Trigonal WTiCAl from first principles

This crystal was built from WTiCSi (R3m; itself made from WTiC2 by substitution) by replacing Si by Al.

Method
We optimised the atoms and lattice with plane-wave PBE, keeping the symmetry. For comparison we relaxed it with the machine-learned potential PET-MAD-S 1.6.

Computing times, on virtual CPUs of a shared Intel Xeon (Granite Rapids) server
Method | k-points | One run
PBE | 13×13×13 | 72 s on 1 CPU
PET-MAD-S 1.6 | n/a | under 1 s on 1 CPU
One run is the wall time to compute the 4-atom cell from scratch, at fixed geometry with those k-points, plus any analysis of its bands, orbitals and charges, which differs between methods.

The density of states is a broadened average over interpolated bands, and can be 20% or more from the value at the Fermi level itself. The formation energy's elemental references include diamond-cubic C. The Fermi velocity is from interpolated bands, which at times puts it 10 to 20% too low.

Structure
data_WTiCAl
_symmetry_space_group_name_H-M 'R3m'
_symmetry_Int_Tables_number 160
_cell_length_a 3.029
_cell_length_b 3.029
_cell_length_c 20.754
_cell_angle_alpha 90
_cell_angle_beta 90
_cell_angle_gamma 120
loop_
_atom_site_label
_atom_site_fract_x
_atom_site_fract_y
_atom_site_fract_z
C1 0 0 0.7505
Al1 0 0 0.2517
Ti1 0 0 0.4719
W1 0 0 0.0258

Properties
Property | PBE | PET-MAD-S 1.6
Formation energy (eV/atom) | −0.413 | −0.460
Volume per atom (Å³) | 13.74 | 13.42
Bulk modulus (GPa) | n/a | 152
Density of states at E_F (states/eV per atom) | 0.61 | n/a
Mean Fermi velocity (10⁵ m/s) | 3.3 | n/a

It has no band gap in PBE, and the states at the Fermi level are mainly Ti d and W d.

Stability
At 0 K, PET-MAD-S 1.6 finds no imaginary vibration in a supercell of 64 atoms.